Magnetic moments of SrCoF4 (I4/mcm)

The starting structure is that of SrPdF4 (I4/mcm), with Pd replaced by Co.

Method
VASP relaxed the atoms and the lattice in PBE+U, with PBE PAW potentials (F, Co, Sr_sv), a 520 eV cutoff, Gaussian smearing of 0.05 eV, U = 3.32 eV on Co d and 6×6×6 k-points along the computed cell's own vectors. r2SCAN was run once at that geometry, with no U, from the same starting spins. The spins are collinear and spin–orbit coupling is left out, so no moment has an orbital part. An atom's moment is the part within a sphere round it, so the atoms' moments needn't add up to the cell's. In a test, such moments on V to Ni lay typically 0.2 to 0.4 μB from measured ordered moments. In a test, a search of spin orders like the one below ended with antiparallel spins for three in four known antiferromagnets, and with parallel ones for seven in eight ferromagnets.

Computing times, on virtual CPUs of a shared Intel Xeon server
Method | k-points | Work | Runs | Total CPU time
PBE+U (VASP) | 6×6×6 | 1 cell of 12 atoms, relaxed | 5 | 2.4 h
r2SCAN (VASP) | 6×6×6 | 1 cell of 12 atoms, fixed geometry | 1 | 70 min
A total includes any relaxation, mostly from another method's geometry, and further runs for band edges, spin states, other properties or references, whose cells and meshes can differ.

A machine-learned potential finds that the relaxed structure, once disturbed, distorts and gains about 10 meV per atom or more. The PBE+U formation energy is against the pure elements, each relaxed by the same method but with no U on Co. It includes the fitted corrections of Wang et al. (2021) that the Materials Project uses: −0.462 eV for each F and −1.638 eV for each Co. In a test on known compounds, such values lay typically 0.05 eV per atom from measured enthalpies, and over 0.18 in one case of ten. It doesn't show whether the crystal is stable against other compounds.

Results
Net spin moment of the 12-atom cell: PBE+U gives 6.00 μB, r2SCAN gives 6.00 μB
Formation energy: PBE+U gives −3.253 eV/atom
Volume: PBE+U gives 14.89 Å³ per atom

In PBE+U the state given has parallel spins, and a gap at the computed k-points. Its spins started with sizes of 4 μB on Co. The crystal was first relaxed from a start with parallel spins, and two other patterns of signs were then tried at that geometry. The first state is the one given. The nearest other had antiparallel spins that cancel, and lay within 1 meV per atom of Co of it, above or below. So small a difference leaves the true order open. The relaxation kept the symmetry of the atoms and their starting spins. Any distortions of under 0.02 Å were then averaged out.

Structure
The crystal is tetragonal (I4/mcm). Its 12-atom cell in extended XYZ format, in Å:
12
Lattice="-2.8539 2.8539 5.4834 2.8539 -2.8539 5.4834 2.8539 2.8539 -5.4834" pbc="T T T"
F 1.831 -1.023 6.834
F 1.831 -1.023 4.133
F 1.023 3.877 -1.351
F 1.831 1.023 -1.351
F 1.023 3.877 1.351
F 1.831 1.023 1.351
F 1.023 1.831 6.834
F 1.023 1.831 4.133
Co 0 2.854 0
Co 2.854 0 0
Sr 0 0 2.742
Sr 0 0 8.225

Spin moments in μB, in the same order of atoms:
PBE+U: 0.04 0.04 0.04 0.04 0.04 0.04 0.04 0.04 2.79 2.79 0.00 0.00
r2SCAN: 0.04 0.04 0.04 0.04 0.04 0.04 0.04 0.04 2.76 2.76 0.00 0.00